Relaxed structures: Na2ThP2

A uniaxial stress strained Na2ThP2 along [0001]. Positive strain is tensile. Indices refer to the conventional cell of the ordered crystal (P-3m1). The atoms and the rest of the lattice relaxed, so that the only stress is the imposed one.

Na2ThP2 (P-3m1), relaxed in LDA+SOC (VASP):
{"group": "P-3m1", "cell": {"a": 4.329, "c": 7.184}, "sites": [["Na", "2d", "1/3", "2/3", 0.3786], ["P", "2d", "1/3", "2/3", 0.7958], ["Th", "1a", 0, 0, 0]]}

Na2ThP2 (P-3m1), +1.5% uniaxial strain along [0001], relaxed in r2SCAN (our DFT code):
{"group": "P-3m1", "cell": {"a": 4.374, "c": 7.488}, "sites": [["Na", "2d", "1/3", "2/3", 0.3773], ["P", "2d", "1/3", "2/3", 0.7953], ["Th", "1a", 0, 0, 0]]}

Na2ThP2 (P-3m1), +1.5% uniaxial strain along [0001], relaxed in PBEsol (our DFT code):
{"group": "P-3m1", "cell": {"a": 4.342, "c": 7.422}, "sites": [["Na", "2d", "1/3", "2/3", 0.3756], ["P", "2d", "1/3", "2/3", 0.7992], ["Th", "1a", 0, 0, 0]]}

Na2ThP2 (P-3m1), +1.5% uniaxial strain along [0001], relaxed in LDA+SOC (VASP):
{"group": "P-3m1", "cell": {"a": 4.315, "c": 7.293}, "sites": [["Na", "2d", "1/3", "2/3", 0.3776], ["P", "2d", "1/3", "2/3", 0.7962], ["Th", "1a", 0, 0, 0]]}

Na2ThP2 (P-3m1), +1.5% uniaxial strain along [0001], relaxed in r2SCAN+SOC (our DFT code):
{"group": "P-3m1", "cell": {"a": 4.369, "c": 7.494}, "sites": [["Na", "2d", "1/3", "2/3", 0.3774], ["P", "2d", "1/3", "2/3", 0.7952], ["Th", "1a", 0, 0, 0]]}

Na2ThP2 (P-3m1), +3% uniaxial strain along [0001], relaxed in r2SCAN (our DFT code):
{"group": "P-3m1", "cell": {"a": 4.362, "c": 7.599}, "sites": [["Na", "2d", "1/3", "2/3", 0.3753], ["P", "2d", "1/3", "2/3", 0.7965], ["Th", "1a", 0, 0, 0]]}

Na2ThP2 (P-3m1), +3% uniaxial strain along [0001], relaxed in PBEsol (our DFT code):
{"group": "P-3m1", "cell": {"a": 4.331, "c": 7.532}, "sites": [["Na", "2d", "1/3", "2/3", 0.3735], ["P", "2d", "1/3", "2/3", 0.8002], ["Th", "1a", 0, 0, 0]]}

Na2ThP2 (P-3m1), +3% uniaxial strain along [0001], relaxed in LDA+SOC (VASP):
{"group": "P-3m1", "cell": {"a": 4.302, "c": 7.401}, "sites": [["Na", "2d", "1/3", "2/3", 0.3761], ["P", "2d", "1/3", "2/3", 0.797], ["Th", "1a", 0, 0, 0]]}

Na2ThP2 (P-3m1), +3% uniaxial strain along [0001], relaxed in r2SCAN+SOC (our DFT code):
{"group": "P-3m1", "cell": {"a": 4.358, "c": 7.605}, "sites": [["Na", "2d", "1/3", "2/3", 0.3753], ["P", "2d", "1/3", "2/3", 0.7964], ["Th", "1a", 0, 0, 0]]}

Na2ThP2 (P-3m1), +4.5% uniaxial strain along [0001], relaxed in r2SCAN (our DFT code):
{"group": "P-3m1", "cell": {"a": 4.353, "c": 7.71}, "sites": [["Na", "2d", "1/3", "2/3", 0.3726], ["P", "2d", "1/3", "2/3", 0.7979], ["Th", "1a", 0, 0, 0]]}

Na2ThP2 (P-3m1), +4.5% uniaxial strain along [0001], relaxed in PBEsol (our DFT code):
{"group": "P-3m1", "cell": {"a": 4.321, "c": 7.641}, "sites": [["Na", "2d", "1/3", "2/3", 0.3709], ["P", "2d", "1/3", "2/3", 0.8016], ["Th", "1a", 0, 0, 0]]}

Na2ThP2 (P-3m1), +4.5% uniaxial strain along [0001], relaxed in LDA+SOC (VASP):
{"group": "P-3m1", "cell": {"a": 4.291, "c": 7.508}, "sites": [["Na", "2d", "1/3", "2/3", 0.374], ["P", "2d", "1/3", "2/3", 0.7981], ["Th", "1a", 0, 0, 0]]}

Na2ThP2 (P-3m1), +4.5% uniaxial strain along [0001], relaxed in r2SCAN+SOC (our DFT code):
{"group": "P-3m1", "cell": {"a": 4.349, "c": 7.716}, "sites": [["Na", "2d", "1/3", "2/3", 0.3726], ["P", "2d", "1/3", "2/3", 0.7979], ["Th", "1a", 0, 0, 0]]}

Na2ThP2 (P-3m1), +4.5% uniaxial strain along [0001], other dimensions held, relaxed in r2SCAN (our DFT code):
{"group": "P-3m1", "cell": {"a": 4.386, "c": 7.71}, "sites": [["Na", "2d", "1/3", "2/3", 0.3709], ["P", "2d", "1/3", "2/3", 0.7994], ["Th", "1a", 0, 0, 0]]}

Na2ThP2 (P-3m1), +4.5% uniaxial strain along [0001], other dimensions held, relaxed in PBEsol (our DFT code):
{"group": "P-3m1", "cell": {"a": 4.355, "c": 7.641}, "sites": [["Na", "2d", "1/3", "2/3", 0.3689], ["P", "2d", "1/3", "2/3", 0.8034], ["Th", "1a", 0, 0, 0]]}

Na2ThP2 (P-3m1), +4.5% uniaxial strain along [0001], other dimensions held, relaxed in LDA+SOC (VASP):
{"group": "P-3m1", "cell": {"a": 4.329, "c": 7.508}, "sites": [["Na", "2d", "1/3", "2/3", 0.3718], ["P", "2d", "1/3", "2/3", 0.8001], ["Th", "1a", 0, 0, 0]]}

Na2ThP2 (P-3m1), +4.5% uniaxial strain along [0001], other dimensions held, relaxed in r2SCAN+SOC (our DFT code):
{"group": "P-3m1", "cell": {"a": 4.381, "c": 7.716}, "sites": [["Na", "2d", "1/3", "2/3", 0.3709], ["P", "2d", "1/3", "2/3", 0.7994], ["Th", "1a", 0, 0, 0]]}
